Relaxed structures: ScZnInO4

Shear strain was applied to ScZnInO4 between [0001] and [11-20]. The strain is the decrease of the right angle between them, in hundredths of a radian. Only the atoms relaxed in the strained cells.

ScZnInO4 (R3m), +1.5% shear strain between [0001] and [11-20], relaxed in PBEsol (Quantum ESPRESSO):
7
Lattice="-0.0254 -3.3922 0 -0.0127 -1.6961 -2.9377 8.7741 -1.6302 -0.9792" pbc="T T T"
O 3.457 -5.057 -2.937
Sc 5.583 -5.045 -2.938
O 7.674 -5.028 -2.938
O 0.977 -1.704 -0.979
Zn 2.944 -1.662 -0.979
O 5.586 -1.652 -0.979
In 8.76 -1.637 -0.979

ScZnInO4 (R3m), +3% shear strain between [0001] and [11-20], relaxed in PBEsol (Quantum ESPRESSO):
7
Lattice="-0.0509 -3.3922 0 -0.0254 -1.6961 -2.9377 8.7614 -1.5643 -0.9792" pbc="T T T"
O 3.419 -5.027 -2.937
Sc 5.545 -5.001 -2.939
O 7.636 -4.968 -2.937
O 0.965 -1.713 -0.98
Zn 2.931 -1.628 -0.979
O 5.573 -1.608 -0.98
In 8.748 -1.577 -0.979

ScZnInO4 (R3m), +4.5% shear strain between [0001] and [11-20], relaxed in PBEsol (Quantum ESPRESSO):
7
Lattice="-0.0763 -3.3922 0 -0.0382 -1.6961 -2.9377 8.7487 -1.4984 -0.9792" pbc="T T T"
O 3.381 -4.996 -2.935
Sc 5.506 -4.958 -2.94
O 7.598 -4.908 -2.937
O 0.953 -1.721 -0.98
Zn 2.919 -1.594 -0.978
O 5.56 -1.565 -0.981
In 8.735 -1.518 -0.979
